Trigonal CoNiMo2As4 from first principles

This crystal was modelled from CoMoAs2 (P63/mmc) by making a 1 + 1 superlattice of Co and Ni (0001) planes (on the ordered crystal's own axes).

We optimised the atoms and lattice with plane-wave r2SCAN in VASP, keeping the symmetry. We then ran the hybrid HSE06 (VASP) and LDA (GPAW) on the result. For comparison we relaxed it with the machine-learned potential MACE-MPA-0.

Computing times, on virtual CPUs of a shared Intel Xeon server
Method | k-points | One run
r2SCAN (VASP) | 12×12×3 | not given
r2SCAN (GPAW) | 12×12×3 | 3.9 min on 8 CPUs
LDA (GPAW) | 12×12×3 | 3.3 min on 2 CPUs
rSCAN (VASP) | 12×12×3 | not given
HSE06 (VASP) | 12×12×4 | not given
MACE-MPA-0 | n/a | under 1 s on 1 CPU
PBEsol+DMFT (w2dynamics) | 12×12×4 | not given
One run is the wall time to compute the 8-atom cell from scratch, at fixed geometry with those k-points, plus any analysis of its bands, orbitals and charges, which differs between methods. HSE06 (VASP) takes its exact exchange from every second k-point along each axis. DMFT's k-points and times are for primitive cells, which can have fewer atoms, and one run covers its bands and all the iterations of its loop.

The properties listed below are for a state with no moment on Co or Ni. HSE06 tends to make a metal's bands too wide and its moments too large, so a GGA is often nearer to measurement. The density of states is a broadened average over interpolated bands, and can be 20% or more from the value at the Fermi level itself.

data_CoNiMo2As4
_symmetry_space_group_name_H-M 'P-3m1'
_symmetry_Int_Tables_number 164
_cell_length_a 3.459
_cell_length_b 3.459
_cell_length_c 11.572
_cell_angle_alpha 90
_cell_angle_beta 90
_cell_angle_gamma 120
loop_
_atom_site_label
_atom_site_fract_x
_atom_site_fract_y
_atom_site_fract_z
Ni1 0 0 0
Co1 0 0 0.5
As1 0.3333 0.6667 0.1142
As2 0.3333 0.6667 0.3926
Mo1 0 0 0.2523

Formation energy (eV/atom): r2SCAN gives −0.310, MACE-MPA-0 gives −0.280
Volume per atom (Å³): r2SCAN gives 14.98, MACE-MPA-0 gives 15.29
Bulk modulus (GPa): MACE-MPA-0 gives 175
Density of states within 0.4 eV of E_F (states/eV per atom): r2SCAN gives 0.37, HSE06 gives 0.25, LDA gives 0.42

It has no band gap in r2SCAN, and the states at the Fermi level are mainly Mo d and Co d. It has none in HSE06 either. Dynamical mean-field theory (PBEsol+DMFT in w2dynamics; U = 7.3 eV and J = 0.88 eV on Co d; U = 3.2 eV and J = 0.53 eV on Mo d; U = 8.5 eV and J = 0.93 eV on Ni d; a static U of 2 eV on As p) describes the paramagnet at 600 K. Such results depend on U and J, and some true Mott insulators stay metals. The paramagnet is a Fermi liquid. It has a mass enhancement of 1.2 and no large unscreened d moment.

At 0 K, MACE-MPA-0 finds no imaginary vibration in a supercell of 32 atoms.